Orthorhombic Ti3VRu2Si4 from first principles

This crystal was derived from Ti2RuSi2 (P4/mbm) by replacing 25% of the Ti by V in an ordered pattern.

r2SCAN: meta-GGA DFT (VASP), gave the structure
PBEsol: plane-wave DFT (GPAW), relaxed for itself
PET-OMat-S: machine-learned potential, relaxed for itself

Computing times, on virtual CPUs of a shared Intel Xeon server
Method | k-points | One run
r2SCAN (VASP) | 5×5×8 | not given
r2SCAN (GPAW) | 5×5×8 | 5.8 min on 8 CPUs
PBEsol (GPAW) | 5×5×8 | 3.1 min on 8 CPUs
PET-OMat-S | n/a | under 1 s on 1 CPU
One run is the wall time to compute the 10-atom cell from scratch, at fixed geometry with those k-points, plus any analysis of its bands, orbitals and charges, which differs between methods.

r2SCAN tends to overstate a metal's moments. The spins were started parallel, and another order may lie lower.

Formation energy (eV/atom): r2SCAN gives −0.754, PBEsol gives −0.742, PET-OMat-S gives −0.713
Spin moment per atom (μB): r2SCAN gives 0.11, PBEsol gives 0.05
Volume per atom (Å³): r2SCAN gives 14.34, PBEsol gives 14.07, PET-OMat-S gives 14.42
Bulk modulus (GPa): PET-OMat-S gives 173

It has no band gap in r2SCAN, and the states at the Fermi level are mainly Ti d and Ru d.

At 0 K, PET-OMat-S finds it unstable, with imaginary vibration in a supercell of 80 atoms (down to 51i cm⁻¹).

The crystal is orthorhombic (Amm2). Its primitive cell in JSON:
{"lattice_angstrom": [[6.1205, 0.0, 0.0588], [-0.0588, 0.0, -6.1205], [0.0, 3.8297, 0.0]], "species": ["Si", "Si", "Si", "Si", "V", "Ti", "Ti", "Ti", "Ru", "Ru"], "fractional": [[0.3534, 0.8534, 0.5], [0.6338, 0.1338, 0.5], [0.1432, 0.373, 0.5], [0.873, 0.6432, 0.5], [0.1624, 0.6624, 0.0], [0.8344, 0.3344, 0.0], [0.3264, 0.1649, 0.0], [0.6649, 0.8264, 0.0], [0.0001, 0.0084, 0.5], [0.5084, 0.5001, 0.5]]}